Relaxed structures: Ca3Cu3As2Sb

In Ca3Cu3As2Sb, a fraction x of the As atoms was replaced by P. Every composition used one cell of 18 atoms with 4 of these sites, and the atoms and the lattice relaxed.

Ca6Cu6As3PSb2 (P-6), relaxed in PBEsol (VASP):
{"group": "P-6", "cell": {"a": 6.808, "c": 8.486}, "sites": [["As", "1b", 0, 0, 0.5], ["As", "1c", "1/3", "2/3", 0], ["As", "1d", "1/3", "2/3", 0.5], ["Ca", "6l", 0.1071, 0.3317, 0.2485], ["Cu", "3j", 0.3984, 0.3177, 0], ["Cu", "3k", 0.4225, 0.3343, 0.5], ["P", "1a", 0, 0, 0], ["Sb", "2i", "2/3", "1/3", 0.2445]]}

Ca3Cu3AsPSb (P-62c), relaxed in PBEsol (VASP):
{"group": "P-62c", "cell": {"a": 6.777, "c": 8.457}, "sites": [["As", "2d", "1/3", "2/3", 0.75], ["Ca", "6g", 0, 0.4418, 0], ["Cu", "6h", 0.0164, 0.7522, 0.25], ["P", "2c", "1/3", "2/3", 0.25], ["Sb", "2a", 0, 0, 0]]}

Ca6Cu6AsP3Sb2 (P-6), relaxed in PBEsol (VASP):
{"group": "P-6", "cell": {"a": 6.748, "c": 8.422}, "sites": [["As", "1f", "2/3", "1/3", 0.5], ["Ca", "6l", 0.0017, 0.4424, 0.2484], ["Cu", "3j", 0.2661, 0.265, 0], ["Cu", "3k", 0.0149, 0.7544, 0.5], ["P", "1c", "1/3", "2/3", 0], ["P", "1d", "1/3", "2/3", 0.5], ["P", "1e", "2/3", "1/3", 0], ["Sb", "2g", 0, 0, 0.2457]]}

Ca3Cu3P2Sb (P-62m), relaxed in r2SCAN (VASP):
{"group": "P-62m", "cell": {"a": 6.815, "c": 4.224}, "sites": [["Ca", "3f", 0, 0.5592, 0], ["Cu", "3g", 0, 0.2635, 0.5], ["P", "2d", "1/3", "2/3", 0.5], ["Sb", "1a", 0, 0, 0]]}

Ca3Cu3P2Sb (P-62m), relaxed in PBEsol (VASP):
{"group": "P-62m", "cell": {"a": 6.718, "c": 4.194}, "sites": [["Ca", "3f", 0, 0.5585, 0], ["Cu", "3g", 0, 0.2627, 0.5], ["P", "2d", "1/3", "2/3", 0.5], ["Sb", "1a", 0, 0, 0]]}
